Relaxed structures: CdHgSeTe

In CdHgSeTe, every Hg atom was replaced by Zn or Pb. Each began in the structure of CdHgSeTe, and the atoms and the lattice relaxed within its symmetry.

CdHgSeTe (P4/nmm), unstable to distortion according to a learned potential, relaxed in PBEsol (VASP):
{"group": "P4/nmm", "origin": 2, "cell": {"a": 4.098, "c": 11.992}, "sites": [["Cd", "2c", 0.25, 0.25, 0.888], ["Hg", "2c", 0.25, 0.25, 0.3661], ["Se", "2c", 0.25, 0.25, 0.1141], ["Te", "2c", 0.25, 0.25, 0.6399]]}

CdZnSeTe (P4/nmm), unstable to distortion according to a learned potential, relaxed in r2SCAN (VASP):
{"group": "P4/nmm", "origin": 2, "cell": {"a": 4.027, "c": 11.515}, "sites": [["Cd", "2c", 0.25, 0.25, 0.8806], ["Se", "2c", 0.25, 0.25, 0.1279], ["Te", "2c", 0.25, 0.25, 0.6219], ["Zn", "2c", 0.25, 0.25, 0.3609]]}

CdZnSeTe (P4/nmm), unstable to distortion according to a learned potential, relaxed in PBEsol (VASP):
{"group": "P4/nmm", "origin": 2, "cell": {"a": 3.978, "c": 11.411}, "sites": [["Cd", "2c", 0.25, 0.25, 0.8809], ["Se", "2c", 0.25, 0.25, 0.1286], ["Te", "2c", 0.25, 0.25, 0.6207], ["Zn", "2c", 0.25, 0.25, 0.3614]]}

CdPbSeTe (P4/nmm), unstable to distortion according to a learned potential, relaxed in PBEsol (VASP):
{"group": "P4/nmm", "origin": 2, "cell": {"a": 4.399, "c": 11.753}, "sites": [["Cd", "2c", 0.25, 0.25, 0.8857], ["Pb", "2c", 0.25, 0.25, 0.3587], ["Se", "2c", 0.25, 0.25, 0.1111], ["Te", "2c", 0.25, 0.25, 0.64]]}

CdPbSeTe (P4/nmm), held on the lattice of CdHgSeTe, relaxed in r2SCAN (VASP):
{"group": "P4/nmm", "origin": 2, "cell": {"a": 4.127, "c": 12.362}, "sites": [["Cd", "2c", 0.25, 0.25, 0.9034], ["Pb", "2c", 0.25, 0.25, 0.3947], ["Se", "2c", 0.25, 0.25, 0.1196], ["Te", "2c", 0.25, 0.25, 0.6667]]}

CdPbSeTe (P4/nmm), held on the lattice of CdHgSeTe, relaxed in PBEsol (VASP):
{"group": "P4/nmm", "origin": 2, "cell": {"a": 4.098, "c": 11.993}, "sites": [["Cd", "2c", 0.25, 0.25, 0.9041], ["Pb", "2c", 0.25, 0.25, 0.3947], ["Se", "2c", 0.25, 0.25, 0.1242], ["Te", "2c", 0.25, 0.25, 0.6661]]}
